V5Al4 (I4/mmm)

The starting structure is a calculated one from the Alexandria database (agm005537194).

Method
We optimised the atoms and lattice with plane-wave r2SCAN in our DFT code, keeping the symmetry. We then ran the hybrid HSE06 (our DFT code) on the result. For comparison we relaxed it with PBEsol (our DFT code) and the machine-learned potential PET-OMat-S.

Computing times, on virtual CPUs of a shared AMD EPYC server
Method | k-points | One run
r2SCAN (our DFT code) | 10×10×10 | 65 s on 1 CPU
r2SCAN (VASP) | 10×10×10 | not given
PBEsol (our DFT code) | 10×10×10 | 48 s on 1 CPU
r2SCAN+D3(BJ) (our DFT code) | 10×10×10 | 66 s on 2 CPUs
HSE06 (our DFT code) | 10×10×10 | 1.7 min on 16 CPUs
HISS (our DFT code) | 10×10×10 | 63 s on 16 CPUs
PET-OMat-S | n/a | under 1 s on 1 CPU
One run is the wall time to compute the 9-atom cell from scratch, at fixed geometry with those k-points, plus any analysis of its bands, orbitals and charges, which differs between methods.

HSE06 tends to make a metal's bands too wide and its moments too large, so a GGA is often nearer to measurement. The density of states is a broadened average over interpolated bands, and can be 20% or more from the value at the Fermi level itself.

Structure
Tetragonal, I4/mmm (No. 139), with a = 8.673 Å, c = 3.374 Å
Al 8i (0, 0.322, 0)
V 2a (0, 0, 0), 8h (0.329, 0.329, 0)

Stability
At 0 K, PBEsol finds no imaginary vibration at the zone centre.

Properties
Property | Method and value
Formation energy (eV/atom) | r2SCAN gives −0.210, PBEsol gives −0.155, PET-OMat-S gives −0.166
Volume per atom (Å³) | r2SCAN gives 14.10, PBEsol gives 13.92, PET-OMat-S gives 14.34
Bulk modulus (GPa) | PBEsol gives 150, PET-OMat-S gives 134
Density of states at E_F (states/eV per atom) | r2SCAN gives 0.53, HSE06 gives 0.38, PBEsol gives 0.58
Shear modulus (GPa) | PBEsol gives 81, PET-OMat-S gives 59
Debye temperature from elasticity (K) | PBEsol gives 565, PET-OMat-S gives 486
Highest phonon at Γ (cm⁻¹) | PBEsol gives 360, PET-OMat-S gives 342

It has no band gap in r2SCAN, and the states at the Fermi level are mainly V d. It has none in HSE06 or HISS either.